Relaxed structures: Hf3CN2

One point defect at a time was put into Hf3CN2: N vacancy (site 1 of 3); N vacancy (site 2 of 3); N vacancy (site 3 of 3). The perfect cell has 48 atoms. Its lattice was held, and the atoms relaxed.

Hf3CN2 (P4/mmm), relaxed in r2SCAN:
{"group": "P4/mmm", "cell": {"a": 3.228, "c": 13.692}, "sites": [["C", "2g", 0, 0, 0.1669], ["Hf", "1a", 0, 0, 0], ["Hf", "1d", 0.5, 0.5, 0.5], ["Hf", "2g", 0, 0, 0.3318], ["Hf", "2h", 0.5, 0.5, 0.1676], ["N", "1b", 0, 0, 0.5], ["N", "1c", 0.5, 0.5, 0], ["N", "2h", 0.5, 0.5, 0.3354]]}

Hf3CN2 (P4/mmm), relaxed in PBEsol:
{"group": "P4/mmm", "cell": {"a": 3.21, "c": 13.608}, "sites": [["C", "2g", 0, 0, 0.167], ["Hf", "1a", 0, 0, 0], ["Hf", "1d", 0.5, 0.5, 0.5], ["Hf", "2g", 0, 0, 0.3324], ["Hf", "2h", 0.5, 0.5, 0.1674], ["N", "1b", 0, 0, 0.5], ["N", "1c", 0.5, 0.5, 0], ["N", "2h", 0.5, 0.5, 0.335]]}

A neutral N vacancy (site 1 of 3) in Hf3CN2 (P4/mmm), 48-atom cell, relaxed in r2SCAN:
{"group": "I4mm", "cell": {"a": 6.456, "c": 27.384}, "sites": [["C", "8c", 0.2495, 0.2495, 0.3338], ["C", "8c", 0.2499, 0.2499, 0.1661], ["Hf", "2a", 0, 0, 0.1671], ["Hf", "2a", 0, 0, 0.3308], ["Hf", "2a", 0, 0, 0.4997], ["Hf", "2a", 0, 0, 0.6668], ["Hf", "2a", 0, 0, 0.8334], ["Hf", "2a", 0, 0, 0], ["Hf", "4b", 0, 0.5, 0.1666], ["Hf", "4b", 0, 0.5, 0.3341], ["Hf", "4b", 0, 0.5, 0.4991], ["Hf", "8c", 0.2455, 0.2455, 0.9166], ["Hf", "8c", 0.2485, 0.2485, 0.5833], ["Hf", "8c", 0.2492, 0.2492, 0.7505], ["N", "2a", 0, 0, 0.0827], ["N", "2a", 0, 0, 0.2499], ["N", "2a", 0, 0, 0.5824], ["N", "2a", 0, 0, 0.7492], ["N", "2a", 0, 0, 0.9175], ["N", "4b", 0, 0.5, 0.0822], ["N", "4b", 0, 0.5, 0.2499], ["N", "4b", 0, 0.5, 0.4174], ["N", "8c", 0.2479, 0.2479, 0.0007]]}

A neutral N vacancy (site 1 of 3) in Hf3CN2 (P4/mmm), 48-atom cell, relaxed in PBEsol:
{"group": "I4mm", "cell": {"a": 6.419, "c": 27.216}, "sites": [["C", "8c", 0.2492, 0.2492, 0.3338], ["C", "8c", 0.2498, 0.2498, 0.1661], ["Hf", "2a", 0, 0, 0.0002], ["Hf", "2a", 0, 0, 0.167], ["Hf", "2a", 0, 0, 0.3308], ["Hf", "2a", 0, 0, 0.5008], ["Hf", "2a", 0, 0, 0.6666], ["Hf", "2a", 0, 0, 0.8331], ["Hf", "4b", 0, 0.5, 0.1666], ["Hf", "4b", 0, 0.5, 0.334], ["Hf", "4b", 0, 0.5, 0.4994], ["Hf", "8c", 0.2438, 0.2438, 0.9167], ["Hf", "8c", 0.249, 0.249, 0.5832], ["Hf", "8c", 0.2491, 0.2491, 0.7503], ["N", "2a", 0, 0, 0.0829], ["N", "2a", 0, 0, 0.25], ["N", "2a", 0, 0, 0.5827], ["N", "2a", 0, 0, 0.7493], ["N", "2a", 0, 0, 0.9171], ["N", "4b", 0, 0.5, 0.0825], ["N", "4b", 0, 0.5, 0.2499], ["N", "4b", 0, 0.5, 0.4174], ["N", "8c", 0.2493, 0.2493, 0.0003]]}

A neutral N vacancy (site 2 of 3) in Hf3CN2 (P4/mmm), 48-atom cell, relaxed in r2SCAN:
{"group": "I4/mmm", "cell": {"a": 6.456, "c": 27.384}, "sites": [["C", "4e", 0, 0, 0.1663], ["C", "4e", 0, 0, 0.333], ["C", "8g", 0, 0.5, 0.1663], ["Hf", "4d", 0, 0.5, 0.25], ["Hf", "4e", 0, 0, 0.0837], ["Hf", "4e", 0, 0, 0.2497], ["Hf", "4e", 0, 0, 0.4162], ["Hf", "8g", 0, 0.5, 0.0833], ["Hf", "8h", 0.2483, 0.2483, 0.5], ["Hf", "16m", 0.2497, 0.2497, 0.1657], ["N", "2b", 0, 0, 0.5], ["N", "4c", 0, 0.5, 0], ["N", "8f", 0.25, 0.25, 0.25], ["N", "16m", 0.248, 0.248, 0.4173]]}

A neutral N vacancy (site 2 of 3) in Hf3CN2 (P4/mmm), 48-atom cell, relaxed in PBEsol:
{"group": "I4/mmm", "cell": {"a": 6.419, "c": 27.216}, "sites": [["C", "4e", 0, 0, 0.1661], ["C", "4e", 0, 0, 0.3331], ["C", "8g", 0, 0.5, 0.1664], ["Hf", "4d", 0, 0.5, 0.25], ["Hf", "4e", 0, 0, 0.0841], ["Hf", "4e", 0, 0, 0.2497], ["Hf", "4e", 0, 0, 0.4162], ["Hf", "8g", 0, 0.5, 0.0832], ["Hf", "8h", 0.2452, 0.2452, 0.5], ["Hf", "16m", 0.2499, 0.2499, 0.1658], ["N", "2b", 0, 0, 0.5], ["N", "4c", 0, 0.5, 0], ["N", "8f", 0.25, 0.25, 0.25], ["N", "16m", 0.2493, 0.2493, 0.4174]]}

A neutral N vacancy (site 3 of 3) in Hf3CN2 (P4/mmm), 48-atom cell, relaxed in r2SCAN:
{"group": "I4/mmm", "cell": {"a": 6.456, "c": 27.384}, "sites": [["C", "16m", 0.2498, 0.2498, 0.0835], ["Hf", "4d", 0, 0.5, 0.25], ["Hf", "4e", 0, 0, 0.0844], ["Hf", "4e", 0, 0, 0.2507], ["Hf", "4e", 0, 0, 0.4141], ["Hf", "8g", 0, 0.5, 0.0828], ["Hf", "8h", 0.2434, 0.2434, 0], ["Hf", "16m", 0.2497, 0.2497, 0.3347], ["N", "2a", 0, 0, 0], ["N", "4c", 0, 0.5, 0], ["N", "4e", 0, 0, 0.1688], ["N", "4e", 0, 0, 0.3323], ["N", "8f", 0.25, 0.25, 0.25], ["N", "8g", 0, 0.5, 0.1678]]}

A neutral N vacancy (site 3 of 3) in Hf3CN2 (P4/mmm), 48-atom cell, relaxed in PBEsol:
{"group": "I4/mmm", "cell": {"a": 6.419, "c": 27.216}, "sites": [["C", "16m", 0.2498, 0.2498, 0.4166], ["Hf", "4d", 0, 0.5, 0.25], ["Hf", "4e", 0, 0, 0.0846], ["Hf", "4e", 0, 0, 0.2506], ["Hf", "4e", 0, 0, 0.414], ["Hf", "8g", 0, 0.5, 0.0829], ["Hf", "8h", 0.2427, 0.2427, 0], ["Hf", "16m", 0.25, 0.25, 0.1657], ["N", "2a", 0, 0, 0], ["N", "4c", 0, 0.5, 0], ["N", "4e", 0, 0, 0.1684], ["N", "4e", 0, 0, 0.3326], ["N", "8f", 0.25, 0.25, 0.25], ["N", "8g", 0, 0.5, 0.1676]]}
